Relaxed structures: PdInSn2

Films of PdInSn2 with (11-20) faces were cut to different thicknesses. Each has the bulk's composition, and bare surfaces. Indices refer to the conventional cell of the ordered crystal (P-3m1). The in-plane lattice was held at the bulk's, and all atoms relaxed.

PdInSn2 (P-3m1), relaxed in PBEsol (VASP):
{"group": "P-3m1", "cell": {"a": 4.485, "c": 5.434}, "sites": [["In", "1a", 0, 0, 0], ["Pd", "1b", 0, 0, 0.5], ["Sn", "2d", "1/3", "2/3", 0.3122]]}

The (11-20) surface of PdInSn2 (P-3m1), 4.5 Å film, relaxed in PBEsol (VASP):
8
Lattice="5.4341 0 0 0 7.7679 0 0 0 15.2374" pbc="T T F"
Sn 3.495 1.326 6.367
Sn 1.939 6.442 6.367
Pd 2.717 3.884 6.59
In 0 3.884 6.925
In 0 0 8.312
Pd 2.717 0 8.647
Sn 1.939 2.558 8.87
Sn 3.495 5.21 8.87

The (11-20) surface of PdInSn2 (P-3m1), 6.7 Å film, relaxed in PBEsol (VASP):
12
Lattice="5.4341 0 0 0 7.7679 0 0 0 17.4747" pbc="T T F"
Sn 3.595 1.247 6.417
Sn 1.839 6.521 6.417
In 0 3.884 6.593
Pd 2.717 3.884 6.675
In 0 0 8.737
Pd 2.717 0 8.737
Sn 1.693 2.478 8.737
Sn 3.741 5.29 8.737
Pd 2.717 3.884 10.8
In 0 3.884 10.882
Sn 3.595 1.247 11.058
Sn 1.839 6.521 11.058

The (11-20) surface of PdInSn2 (P-3m1), 8.9 Å film, relaxed in PBEsol (VASP):
16
Lattice="5.4341 0 0 0 7.7679 0 0 0 19.7121" pbc="T T F"
Sn 3.466 1.299 6.416
Sn 1.968 6.469 6.416
In 0 3.884 6.53
Pd 2.717 3.884 6.701
In 0 0 8.277
Pd 2.717 0 8.837
Sn 1.617 2.538 8.809
Sn 3.817 5.23 8.809
Sn 3.817 1.346 10.903
Pd 2.717 3.884 10.875
Sn 1.617 6.422 10.903
In 0 3.884 11.435
Pd 2.717 0 13.011
In 0 0 13.182
Sn 1.968 2.585 13.296
Sn 3.466 5.183 13.296
